Relaxed structures: VO2

In VO2, every O atom was replaced by S or Se. Each began in the structure of VO2, and the atoms and the lattice relaxed within its symmetry.

VO2 (Imma), spin-polarized, unstable to distortion according to a learned potential, relaxed in PBEsol:
{"group": "Imma", "cell": {"a": 3.795, "b": 5.864, "c": 8.368}, "sites": [["O", "4b", 0, 0, 0.5], ["O", "4e", 0, 0.25, 0.837], ["V", "4e", 0, 0.25, 0.615]]}

VS2 (Imma), spin-polarized, unstable to distortion according to a learned potential, relaxed in PBEsol:
{"group": "Imma", "cell": {"a": 4.561, "b": 7.085, "c": 10.515}, "sites": [["S", "4b", 0, 0, 0.5], ["S", "4e", 0, 0.25, 0.8352], ["V", "4e", 0, 0.25, 0.6169]]}

VSe2 (Imma), spin-polarized, unstable to distortion according to a learned potential, relaxed in PBEsol:
{"group": "Imma", "cell": {"a": 4.807, "b": 7.486, "c": 11.156}, "sites": [["Se", "4b", 0, 0, 0.5], ["Se", "4e", 0, 0.25, 0.8344], ["V", "4e", 0, 0.25, 0.6165]]}
